Mn3Cr3Ge2 (R32)

This crystal was modelled from Cr3Ge (Pm-3n) by making a 1 + 1 superlattice of Cr and Mo (111) planes, then replacing Mo by V, then replacing V by Mn.

Method
r2SCAN: meta-GGA DFT (our DFT code), gave the structure
HSE06: hybrid DFT (our DFT code), relaxed for itself
PBEsol: plane-wave DFT (our DFT code), relaxed for itself

Computing times, on virtual CPUs of a shared AMD EPYC server
Method | k-points | One run
r2SCAN (our DFT code) | 9×9×9 | 90 s on 1 CPU
r2SCAN (VASP) | 9×9×9 | not given
PBEsol (our DFT code) | 9×9×9 | 63 s on 1 CPU
MS1 (VASP) | 9×9×9 | not given
r2SCAN+rVV10 (our DFT code) | 9×9×9 | 54 s on 1 CPU
HSE06 (our DFT code) | 7×7×7 | 66 s on 6 CPUs
RPA@r2SCAN (VASP) | n/a | not given
One run is the wall time to compute the 8-atom cell from scratch, at fixed geometry with those k-points, plus any analysis of its bands, orbitals and charges, which differs between methods. The RPA's time for a cell covers about twenty starts of its program, on the primitive cell and several k-meshes, which count as one run.

The properties listed below are for a state with no moment on Cr or Mn. The formation energy's elemental references include antiferromagnetic fcc Mn. HSE06 tends to make a metal's bands too wide and its moments too large, so a GGA is often nearer to measurement. The density of states is a broadened average over interpolated bands, and can be 20% or more from the value at the Fermi level itself.

Structure
The crystal is trigonal (R32). Its primitive cell in extended XYZ format, in Å:
8
Lattice="3.1868 1.8399 2.6028 -3.1868 1.8399 2.6028 0 -3.6798 2.6028" pbc="T T T"
Mn 0.812 -2.274 4.555
Mn 1.563 1.84 4.555
Mn -2.375 0.434 4.555
Cr -0.783 -1.356 5.856
Cr 1.565 0 5.856
Cr -0.783 1.356 5.856
Ge 0 0 0.053
Ge 0 0 3.851

Stability
At 0 K, PBEsol finds no imaginary vibration at the zone centre. In r2SCAN it is unstable against its elements. The RPA's numerical error is about 5 meV per atom in a crystal with a clear gap and 15 in one without, or at times three times that, so it doesn't resolve smaller differences. Its formation energies count from magnetic elements whose own energies can be 0.1 to 0.2 eV per atom off. In RPA@r2SCAN (VASP), at the r2SCAN geometry, this crystal's formation energy from the elements is −0.104 eV/atom.

Properties
Property | r2SCAN | HSE06 | PBEsol
Formation energy (eV/atom) | 0.187 | n/a | −0.145
Volume per atom (Å³) | 11.45 | 11.21 | 11.33
Density of states at E_F (states/eV per atom) | 1.01 | 0.66 | 1.06
Highest phonon at Γ (cm⁻¹) | n/a | 336 | 326

It has no band gap in r2SCAN, and the states at the Fermi level are mainly Mn d and Cr d. It has none in HSE06 either. The machine-learned potential MACE-MPA-0 disagrees on the volume per atom, giving 12.43 Å³.